Relaxed structures: AlSb

Films of AlSb with (110) faces were cut to different thicknesses. Each has the bulk's composition, and bare surfaces. The in-plane lattice was held at the bulk's, and all atoms relaxed.

The (110) surface of AlSb (Cmcm), 4.2 Å film, relaxed in PBEsol (VASP):
4
Lattice="5.22 0 0 0 4.206 0 0 0 15.6519" pbc="T T F"
Sb 3.915 1.477 6.407
Al 1.305 1.107 7.557
Al 3.915 3.57 8.095
Sb 1.305 3.2 9.245

The (110) surface of AlSb (Cmcm), 8.4 Å film, relaxed in PBEsol (VASP):
8
Lattice="5.22 0 0 0 4.206 0 0 0 19.8314" pbc="T T F"
Sb 3.915 1.021 6.296
Al 1.305 1.511 7.391
Al 3.915 3.097 8.104
Sb 1.305 3.652 9.173
Sb 3.915 1.497 10.659
Al 1.305 2.052 11.727
Al 3.915 3.639 12.44
Sb 1.305 4.129 13.535

The (110) surface of AlSb (Cmcm), 12.5 Å film, relaxed in PBEsol (VASP):
12
Lattice="5.22 0 0 0 4.206 0 0 0 24.0109" pbc="T T F"
Sb 3.915 0.886 6.333
Al 1.305 1.497 7.35
Al 3.915 2.967 8.138
Sb 1.305 3.646 9.121
Sb 3.915 1.395 10.645
Al 1.305 2.136 11.532
Al 3.915 3.485 12.479
Sb 1.305 0.02 13.366
Sb 3.915 1.975 14.889
Al 1.305 2.654 15.873
Al 3.915 4.124 16.661
Sb 1.305 0.529 17.678

The (110) surface of AlSb (Cmcm), 16.7 Å film, relaxed in PBEsol (VASP):
16
Lattice="5.22 0 0 0 4.206 0 0 0 28.1903" pbc="T T F"
Sb 3.915 0.888 6.357
Al 1.305 1.499 7.37
Al 3.915 2.973 8.164
Sb 1.305 3.651 9.141
Sb 3.915 1.338 10.657
Al 1.305 2.14 11.51
Al 3.915 3.434 12.501
Sb 1.305 0.036 13.357
Sb 3.915 1.851 14.833
Al 1.305 2.659 15.689
Al 3.915 3.952 16.68
Sb 1.305 0.548 17.533
Sb 3.915 2.441 19.049
Al 1.305 3.119 20.026
Al 3.915 0.387 20.82
Sb 1.305 0.999 21.833
